Relaxed structures: SnBr4

Hydrostatic pressure was applied to SnBr4. The atoms and the lattice relaxed at each pressure.

SnBr4 (P21/c), relaxed in rev-vdW-DF2 (VASP):
{"group": "P2_1/c", "cell": {"a": 10.238, "b": 6.917, "c": 10.368, "beta": 101.77}, "sites": [["Br", "4e", 0.0534, 0.0776, 0.681], ["Br", "4e", 0.1867, 0.5923, 0.5595], ["Br", "4e", 0.3133, 0.0823, 0.4322], ["Br", "4e", 0.4371, 0.589, 0.3052], ["Sn", "4e", 0.2465, 0.0802, 0.8701]]}

SnBr4 (P21/c), at 2 GPa, relaxed in r2SCAN+D3(BJ) (VASP):
{"group": "P2_1/c", "cell": {"a": 9.765, "b": 6.599, "c": 9.861, "beta": 101.49}, "sites": [["Br", "4e", 0.05, 0.0812, 0.6769], ["Br", "4e", 0.1832, 0.5948, 0.5698], ["Br", "4e", 0.3155, 0.0685, 0.4387], ["Br", "4e", 0.4449, 0.5919, 0.3079], ["Sn", "4e", 0.2471, 0.0831, 0.8743]]}

SnBr4 (P21/c), at 2 GPa, relaxed in rev-vdW-DF2 (VASP):
{"group": "P2_1/c", "cell": {"a": 9.727, "b": 6.581, "c": 9.836, "beta": 101.32}, "sites": [["Br", "4e", 0.0475, 0.0827, 0.675], ["Br", "4e", 0.1815, 0.5974, 0.5727], ["Br", "4e", 0.316, 0.063, 0.4402], ["Br", "4e", 0.4479, 0.5934, 0.3077], ["Sn", "4e", 0.2469, 0.0839, 0.875]]}

SnBr4 (P21/c), at 4 GPa, relaxed in r2SCAN+D3(BJ) (VASP):
{"group": "P2_1/c", "cell": {"a": 9.513, "b": 6.429, "c": 9.607, "beta": 101.32}, "sites": [["Br", "4e", 0.0471, 0.0841, 0.6737], ["Br", "4e", 0.1809, 0.5969, 0.5761], ["Br", "4e", 0.3163, 0.0585, 0.4425], ["Br", "4e", 0.4503, 0.5939, 0.3089], ["Sn", "4e", 0.2473, 0.0851, 0.8764]]}

SnBr4 (P21/c), at 4 GPa, relaxed in rev-vdW-DF2 (VASP):
{"group": "P2_1/c", "cell": {"a": 9.476, "b": 6.41, "c": 9.579, "beta": 101.16}, "sites": [["Br", "4e", 0.0447, 0.0864, 0.6716], ["Br", "4e", 0.179, 0.5997, 0.5791], ["Br", "4e", 0.3166, 0.0533, 0.4441], ["Br", "4e", 0.4536, 0.596, 0.3088], ["Sn", "4e", 0.2472, 0.0854, 0.8772]]}

SnBr4 (P21/c), at 6 GPa, relaxed in r2SCAN+D3(BJ) (VASP):
{"group": "P2_1/c", "cell": {"a": 9.339, "b": 6.31, "c": 9.432, "beta": 101.23}, "sites": [["Br", "4e", 0.0454, 0.0867, 0.6715], ["Br", "4e", 0.1793, 0.5985, 0.5804], ["Br", "4e", 0.3167, 0.0518, 0.4452], ["Br", "4e", 0.4544, 0.5955, 0.3096], ["Sn", "4e", 0.2478, 0.0862, 0.8779]]}

SnBr4 (P21/c), at 6 GPa, relaxed in rev-vdW-DF2 (VASP):
{"group": "P2_1/c", "cell": {"a": 9.304, "b": 6.291, "c": 9.403, "beta": 101.1}, "sites": [["Br", "4e", 0.0433, 0.0892, 0.6696], ["Br", "4e", 0.1773, 0.6012, 0.5835], ["Br", "4e", 0.3168, 0.0462, 0.4469], ["Br", "4e", 0.458, 0.5977, 0.3096], ["Sn", "4e", 0.2482, 0.0864, 0.8789]]}
